Computed properties of Ti4NiGaC2 (P-6m2)

This crystal was built from V4NiGaC2 (P-6m2) by replacing V by Ti.

We optimised the atoms and lattice with plane-wave r2SCAN in our DFT code, keeping the symmetry. For comparison we relaxed it with the hybrid HSE06 (our DFT code) and PBEsol (our DFT code).

Computing times, on virtual CPUs of a shared AMD EPYC server
Method | k-points | One run
r2SCAN (our DFT code) | 14×14×3 | 54 s on 1 CPU
r2SCAN (GPAW) | 14×14×3 | not given
PBEsol (our DFT code) | 14×14×3 | 25 s on 1 CPU
r2SCAN+rVV10 (our DFT code) | 14×14×3 | 34 s on 1 CPU
MS1 (VASP) | 14×14×3 | not given
HSE06 (our DFT code) | 11×11×3 | 68 s on 4 CPUs
HSE12s (our DFT code) | 11×11×3 | 59 s on 4 CPUs
One run is the wall time to compute the 8-atom cell from scratch, at fixed geometry with those k-points, plus any analysis of its bands, orbitals and charges, which differs between methods.

The properties listed below are for a state with no moment on Ni. The formation energy's elemental references include diamond-cubic C. HSE06 tends to make a metal's bands too wide and its moments too large, so a GGA is often nearer to measurement. The density of states is a broadened average over interpolated bands, and can be 20% or more from the value at the Fermi level itself.

The crystal is hexagonal (P-6m2). Its primitive cell in POSCAR format:
Ti4NiGaC2
1.0
3.0406 0 0
-1.5203 2.6332 0
0 0 12.8673
C Ti Ni Ga
2 4 1 1
Direct
0.6667 0.3333 0.2408
0.6667 0.3333 0.7592
0 0 0.3291
0 0 0.6709
0.3333 0.6667 0.1451
0.3333 0.6667 0.8549
0 0 0
0.3333 0.6667 0.5

Formation energy (eV/atom): r2SCAN gives −0.730, HSE06 gives −0.740, PBEsol gives −0.688
Volume per atom (Å³): r2SCAN gives 12.88, HSE06 gives 12.75, PBEsol gives 12.61
Bulk modulus (GPa): HSE06 gives 170, PBEsol gives 166
Density of states at E_F (states/eV per atom): r2SCAN gives 0.45, HSE06 gives 0.28, PBEsol gives 0.50
Shear modulus (GPa): HSE06 gives 98, PBEsol gives 93
Debye temperature from elasticity (K): HSE06 gives 594, PBEsol gives 575

It has no band gap in r2SCAN, and the states at the Fermi level are mainly Ti d. It has none in HSE06 or HSE12s either. The machine-learned potential MACE-MPA-0 disagrees on the shear modulus, giving 51 GPa.

At 0 K, PBEsol finds an imaginary vibration in a supercell of 400 atoms, which may only come from too few k-points, though HSE06 finds no imaginary vibration at the zone centre.